Computed properties of Cs2SrBe2F8 (R-3m)

Cs2SrBe2F8 was derived from K2SrBe2F8 (R-3m) by replacing K by Cs.

We optimised the atoms and lattice with plane-wave HSE06 in VASP, keeping the symmetry. We then ran the hybrid r2SCAN0 (VASP) on the result. For comparison we relaxed it with r2SCAN (VASP) and the machine-learned potential SevenNet-0+D3(BJ).

Computing times, on virtual CPUs of a shared Intel Xeon server
Method | k-points | One run
HSE06 (VASP) | 3×3×3 | 6.3 min on 16 CPUs
r2SCAN (VASP) | 6×6×6 | 3.8 min on 8 CPUs
r2SCAN0 (VASP) | 3×3×3 | 4.2 min on 16 CPUs
HSE06+BSE (VASP) | 4×4×4 | 17 min on 16 CPUs
SevenNet-0+D3(BJ) | n/a | under 1 s on 1 CPU
One run is the wall time to compute the 13-atom cell from scratch, at fixed geometry with those k-points, plus any analysis of its bands, orbitals and charges, which differs between methods. Semilocal runs correct the energies, forces and stresses of HSE06 (VASP) for a coarse k-mesh, and a single run's time leaves them out. The time of a method with +BSE in its name includes its semilocal bands and screening, but not the run whose gap it borrows.

A machine-learned potential finds that this structure, once disturbed, distorts and gains at least 11 meV per atom. r2SCAN0 is a global hybrid on r2SCAN. r2SCAN0 typically makes a semiconductor's gap 0.7 eV too wide. The HSE06 k-mesh is coarse, which can put its gap about 0.05 eV off.

Property | HSE06 | r2SCAN | SevenNet-0+D3(BJ) | r2SCAN0
Band gap (eV) | 9.08 | 7.99 | n/a | 10.33
Formation energy (eV/atom) | −3.435 | −3.573 | −3.319 | n/a
Volume per atom (Å³) | 16.48 | 15.94 | 16.09 | n/a
Harmonic-mean electron mass (m_e) | n/a | 0.516 | n/a | n/a

In HSE06 the gap is nearly direct; the conduction edge is mainly F s and Cs s. Excitons were added by the Bethe-Salpeter equation (HSE06+BSE, in VASP), on PBEsol bands moved rigidly to the gap of HSE06. In tests, such excitons' binding energies lay up to 35% above those of published calculations. The ions are held still. In a polar crystal their screening weakens the real binding, at times severalfold if it is well under 1 eV. The equation's k-mesh and limited bands can put its refractive index 5% off, or 10% near the absorption edge. HSE06's gap is often 1 to 3 eV too narrow in a wide-gap crystal, and about 1 eV in a thin film, which puts the excitons too low by as much, and an index up to 15% too high. In HSE06+BSE, the lowest direct exciton's binding energy is 1.45 eV, the lowest bright exciton's energy is 7.65 eV and the mean refractive index at 589 nm is 1.51. The binding energy counts from the smallest direct gap, and that exciton is bright.

At 0 K, SevenNet-0+D3(BJ) finds it unstable, with imaginary vibration at the zone centre (down to 73i cm⁻¹).

The crystal is trigonal, R-3m (No. 166, hexagonal axes), with a = 5.645 Å, c = 23.289 Å. Its sites are Be 6c (0, 0, 0.3904); F 6c (0, 0, 0.3251), 18h (0.1817, 0.3634, 0.0790); Cs 6c (0, 0, 0.2063); Sr 3a (0, 0, 0). Cs has 7 F at 2.77 to 3.04 Å; Sr has 6 F at 2.56 Å; Be has 4 F at 1.52 to 1.57 Å.